Relaxed structures: GaAl2PSb2

In GaAl2PSb2, one Sb atom in 8 (site 2 of 4) was replaced by Ge or Se. All runs used one cell of 24 atoms, in which the atoms and the lattice relaxed.

GaAl2PSb2 (P1), relaxed in r2SCAN (VASP):
24
Lattice="-2.4302 4.1943 6.8587 2.4302 4.1929 -6.8579 -8.4606 -2.0975 -6.8426" pbc="T T T"
P -6.101 2.094 -11.193
Al -3.856 2.096 -10.416
Sb -3.579 2.097 -7.794
Sb -7.279 0 -7.688
Sb -7.279 4.194 -7.688
P 0.049 4.194 -7.643
Al -4.782 4.193 -6.804
Ga 2.298 4.194 -6.776
P -8.531 2.095 -4.335
Sb -1.174 2.096 -4.294
Sb -4.845 0 -4.201
Sb -4.845 4.194 -4.201
Al -6.286 2.097 -3.558
Ga -9.556 -0.003 -3.505
Ga -9.556 4.19 -3.505
Al -2.364 -0.001 -3.187
Al -2.364 4.193 -3.187
Sb -6.01 2.097 -0.936
P -2.381 4.194 -0.785
Al -3.478 2.098 -0.119
Al -3.478 6.291 -0.118
Al -7.212 4.194 0.055
Ga -0.132 4.194 0.083
Sb -3.604 2.097 2.564

GaAl2PSb2 (P1), relaxed in PBEsol (VASP):
24
Lattice="-2.4221 4.1849 6.8415 2.4225 4.1828 -6.84 -8.4377 -2.0935 -6.8268" pbc="T T T"
P -6.1 2.09 -11.17
Al -3.855 2.09 -10.404
Sb -3.569 2.091 -7.787
Sb -7.257 -0.001 -7.669
Sb -7.257 4.182 -7.669
P 0.053 4.183 -7.612
Al -4.762 4.183 -6.782
Ga 2.293 4.182 -6.757
P -8.522 2.091 -4.33
Sb -1.175 2.09 -4.286
Sb -4.825 0 -4.182
Sb -4.825 4.184 -4.181
Al -6.277 2.091 -3.563
Ga -9.53 -0.001 -3.499
Ga -9.53 4.183 -3.498
Al -2.352 -0.002 -3.169
Al -2.352 4.182 -3.168
Sb -5.992 2.092 -0.947
P -2.369 4.184 -0.772
Al -3.468 2.092 -0.124
Al -3.468 6.275 -0.123
Al -7.184 4.184 0.059
Ga -0.13 4.183 0.083
Sb -3.597 2.091 2.555

Ge substituting for Sb (site 2 of 4) in GaAl2PSb2 (P1), 1 in 8, relaxed in r2SCAN (VASP):
24
Lattice="-2.439 4.108 6.8162 2.4384 4.1287 -6.829 -8.4761 -2.0479 -6.7985" pbc="T T T"
P -6.092 2.078 -11.115
Al -3.892 2.083 -10.213
Ge -3.514 2.066 -7.785
Sb -7.256 0.022 -7.643
Sb -7.252 4.121 -7.646
P 0.064 4.119 -7.594
Al -4.742 0.169 -6.815
Al -4.743 3.974 -6.823
Ga 2.312 4.128 -6.727
P -8.552 2.068 -4.316
Sb -1.177 2.063 -4.308
Sb -4.837 -0.012 -4.188
Sb -4.844 4.143 -4.194
Ga -9.588 0.005 -3.481
Al -6.318 2.067 -3.532
Ga -9.598 4.131 -3.493
Al -2.38 4.11 -3.163
Al -2.373 0.017 -3.149
Sb -6.033 2.056 -0.913
P -2.404 4.129 -0.781
Al -3.611 6.183 -0.182
Al -3.486 2.055 -0.129
Ga -0.168 4.122 0.067
Sb -3.614 2.052 2.546

Ge substituting for Sb (site 2 of 4) in GaAl2PSb2 (P1), 1 in 8, relaxed in PBEsol (VASP):
24
Lattice="-2.433 4.0922 6.7994 2.4325 4.1142 -6.8129 -8.462 -2.0398 -6.7843" pbc="T T T"
P -6.101 2.07 -11.096
Al -3.904 2.077 -10.204
Ge -3.496 2.062 -7.788
Sb -7.235 0.022 -7.625
Sb -7.236 4.106 -7.629
P 0.073 4.105 -7.564
Al -4.724 0.182 -6.796
Al -4.728 3.95 -6.803
Ga 2.312 4.115 -6.711
P -8.551 2.058 -4.31
Sb -1.179 2.055 -4.304
Sb -4.825 -0.014 -4.172
Sb -4.832 4.131 -4.178
Ga -9.579 0.003 -3.474
Al -6.317 2.059 -3.533
Ga -9.585 4.113 -3.487
Al -2.368 0.018 -3.132
Al -2.375 4.094 -3.145
Sb -6.029 2.049 -0.917
P -2.391 4.114 -0.766
Al -3.597 6.162 -0.19
Al -3.486 2.047 -0.136
Ga -0.162 4.104 0.07
Sb -3.615 2.044 2.535

Se substituting for Sb (site 2 of 4) in GaAl2PSb2 (P1), 1 in 8, relaxed in r2SCAN (VASP):
24
Lattice="-2.399 4.1877 6.806 2.4054 4.2141 -6.8199 -8.3862 -2.0957 -6.8012" pbc="T T T"
P -6.034 2.114 -11.082
Al -3.799 2.119 -10.335
Sb -7.241 0.023 -7.673
Se -3.553 2.105 -7.737
Sb -7.213 4.185 -7.666
P 0.029 4.195 -7.591
Al -4.756 0.049 -6.785
Al -4.729 4.171 -6.797
Ga 2.306 4.21 -6.701
P -8.482 2.1 -4.327
Sb -1.183 2.106 -4.28
Sb -4.791 0.024 -4.164
Sb -4.791 4.183 -4.178
Ga -9.433 0.002 -3.506
Al -6.262 2.105 -3.547
Ga -9.436 4.2 -3.531
Al -2.316 -0.007 -3.154
Al -2.323 4.212 -3.17
Sb -5.948 2.1 -0.933
P -2.408 4.213 -0.792
Al -3.41 2.091 -0.125
Al -3.453 6.308 -0.138
Ga -0.16 4.212 0.074
Sb -3.56 2.087 2.542

Se substituting for Sb (site 2 of 4) in GaAl2PSb2 (P1), 1 in 8, relaxed in PBEsol (VASP):
24
Lattice="-2.3939 4.1755 6.7925 2.4033 4.2006 -6.8045 -8.3598 -2.0938 -6.7821" pbc="T T T"
P -6.024 2.103 -11.053
Al -3.786 2.11 -10.313
Sb -7.221 0.017 -7.653
Se -3.534 2.094 -7.727
Sb -7.186 4.167 -7.643
P 0.05 4.179 -7.56
Al -4.736 0.049 -6.761
Al -4.702 4.152 -6.776
Ga 2.312 4.194 -6.676
P -8.473 2.088 -4.318
Sb -1.182 2.099 -4.273
Sb -4.768 4.165 -4.16
Sb -4.766 0.024 -4.142
Ga -9.411 -0.001 -3.491
Al -6.252 2.096 -3.548
Ga -9.41 4.182 -3.518
Al -2.309 4.2 -3.152
Al -2.298 -0.009 -3.135
Sb -5.931 2.093 -0.94
P -2.396 4.202 -0.779
Al -3.397 2.083 -0.136
Al -3.445 6.291 -0.14
Ga -0.159 4.199 0.076
Sb -3.555 2.079 2.526
